Crystal record: Sc2HfAg (P4/mmm)

This crystal was modelled from Sc2HfCu (P4/mmm) by replacing Cu by Ag.

How was it computed?
Structure relaxed by r2SCAN in our DFT code. Relaxed separately: PBEsol (our DFT code).

Computing times, on virtual CPUs of a shared AMD EPYC server
Method | k-points | One run
r2SCAN (our DFT code) | 12×12×5 | 44 s on 1 CPU
PBEsol (our DFT code) | 12×12×5 | 26 s on 1 CPU
MS2 (GPAW) | 12×12×5 | not given
HSE06 (our DFT code) | 10×10×4 | 47 s on 4 CPUs
One run is the wall time to compute the 4-atom cell from scratch, at fixed geometry with those k-points, plus any analysis of its bands, orbitals and charges, which differs between methods.

The plasma energy is the unscreened one, from the bands' slopes on the Fermi surface, which was sampled on a fine grid of its own, and not on the k-mesh. It is not the plasmon's energy, which is shifted by transitions between bands. Among metals that have been measured, Drude fits to optical data mostly come within 10% of such values for simple and noble metals. They are up to about 40% lower for transition metals and their compounds, and lower still for strongly correlated ones. The mean over directions is a root mean square. Spin-orbit coupling can matter with Hf: in tests on metals with 5d elements, it lowered the plasma energy by 5% typically and 17% at most. The resistivity is only the part that phonons cause in a perfect, ordered crystal, by the Boltzmann equation with harmonic phonons and no thermal expansion. In tests, half of 74 compounds measured 1.1 to 2 times r2SCAN's value, or 1.2 to 2.1 times PBEsol's, in part from their defects. A quarter measured more, carbides often several times as much, and a few about a third less than was computed. Spin-orbit coupling is left out, and can matter with Hf: in tests with Ta, W, Re, Ir and Pt, leaving it out put the resistivity 4 to 36% low. The mean over directions is the inverse of the mean conductivity, and is near a polycrystal's value.

Where are the atoms?
data_Sc2HfAg
_symmetry_space_group_name_H-M 'P4/mmm'
_symmetry_Int_Tables_number 123
_cell_length_a 3.216
_cell_length_b 3.216
_cell_length_c 8.326
_cell_angle_alpha 90
_cell_angle_beta 90
_cell_angle_gamma 90
loop_
_atom_site_label
_atom_site_fract_x
_atom_site_fract_y
_atom_site_fract_z
Sc1 0 0 0.266
Ag1 0.5 0.5 0.5
Hf1 0.5 0.5 0

What is known of its stability?
At 0 K, r2SCAN finds no imaginary vibration in a supercell of 128 atoms.

What does the calculation predict?
Property | r2SCAN | PBEsol
Formation energy (eV/atom) | −0.117 | −0.142
Volume per atom (Å³) | 21.53 | 20.69
Resistivity from phonons at 300 K (mean over directions), in μΩ cm | 40.5 | 30.8
Drude plasma energy (mean over directions), in eV | 3.80 | 3.99

It has no band gap in r2SCAN, and the states at the Fermi level are mainly Sc d and Hf d. It has none in HSE06 either.